Relaxed structures: Fe3Ni

In Fe3Ni, one Ni atom in 9 was replaced by Co or Au. All runs used one cell of 36 atoms, in which the atoms and the lattice relaxed.

Fe3Ni (I4/mmm), spin-polarized, relaxed in r2SCAN:
{"group": "I4/mmm", "cell": {"a": 3.46, "c": 7.802}, "sites": [["Fe", "2a", 0, 0, 0], ["Fe", "4d", 0, 0.5, 0.25], ["Ni", "2b", 0, 0, 0.5]]}

Co substituting for Ni in Fe3Ni (I4/mmm), 1 in 9, spin-polarized, relaxed in r2SCAN:
{"group": "I4/mmm", "cell": {"a": 10.364, "c": 7.827}, "sites": [["Co", "2b", 0, 0, 0.5], ["Fe", "2a", 0, 0, 0], ["Fe", "4d", 0, 0.5, 0.25], ["Fe", "8h", 0.1646, 0.1646, 0.5], ["Fe", "8i", 0, 0.3333, 0], ["Fe", "16k", 0.1668, 0.3332, 0.25], ["Fe", "16n", 0, 0.1666, 0.2485], ["Ni", "8h", 0.1676, 0.1676, 0], ["Ni", "8j", 0, 0.3335, 0.5]]}

Co substituting for Ni in Fe3Ni (I4/mmm), 1 in 9, spin-polarized, relaxed in PBEsol:
{"group": "I4/mmm", "cell": {"a": 10.353, "c": 7.359}, "sites": [["Co", "2b", 0, 0, 0.5], ["Fe", "2a", 0, 0, 0], ["Fe", "4d", 0, 0.5, 0.25], ["Fe", "8h", 0.1643, 0.1643, 0.5], ["Fe", "8i", 0, 0.3337, 0], ["Fe", "16k", 0.1667, 0.3333, 0.25], ["Fe", "16n", 0, 0.1674, 0.2464], ["Ni", "8h", 0.1683, 0.1683, 0], ["Ni", "8j", 0, 0.3334, 0.5]]}

Au substituting for Ni in Fe3Ni (I4/mmm), 1 in 9, spin-polarized, relaxed in r2SCAN:
{"group": "I4/mmm", "cell": {"a": 10.452, "c": 7.835}, "sites": [["Au", "2b", 0, 0, 0.5], ["Fe", "2a", 0, 0, 0], ["Fe", "4d", 0, 0.5, 0.25], ["Fe", "8h", 0.1748, 0.1748, 0.5], ["Fe", "8i", 0, 0.3348, 0], ["Fe", "16k", 0.1662, 0.3338, 0.25], ["Fe", "16n", 0, 0.1694, 0.2469], ["Ni", "8h", 0.1645, 0.1645, 0], ["Ni", "8j", 0, 0.3331, 0.5]]}

Au substituting for Ni in Fe3Ni (I4/mmm), 1 in 9, spin-polarized, relaxed in PBEsol:
{"group": "I4/mmm", "cell": {"a": 10.464, "c": 7.354}, "sites": [["Au", "2b", 0, 0, 0.5], ["Fe", "2a", 0, 0, 0], ["Fe", "4d", 0, 0.5, 0.25], ["Fe", "8h", 0.1729, 0.1729, 0.5], ["Fe", "8i", 0, 0.336, 0], ["Fe", "16k", 0.1661, 0.3339, 0.25], ["Fe", "16n", 0, 0.1713, 0.2444], ["Ni", "8h", 0.1658, 0.1658, 0], ["Ni", "8j", 0, 0.3324, 0.5]]}
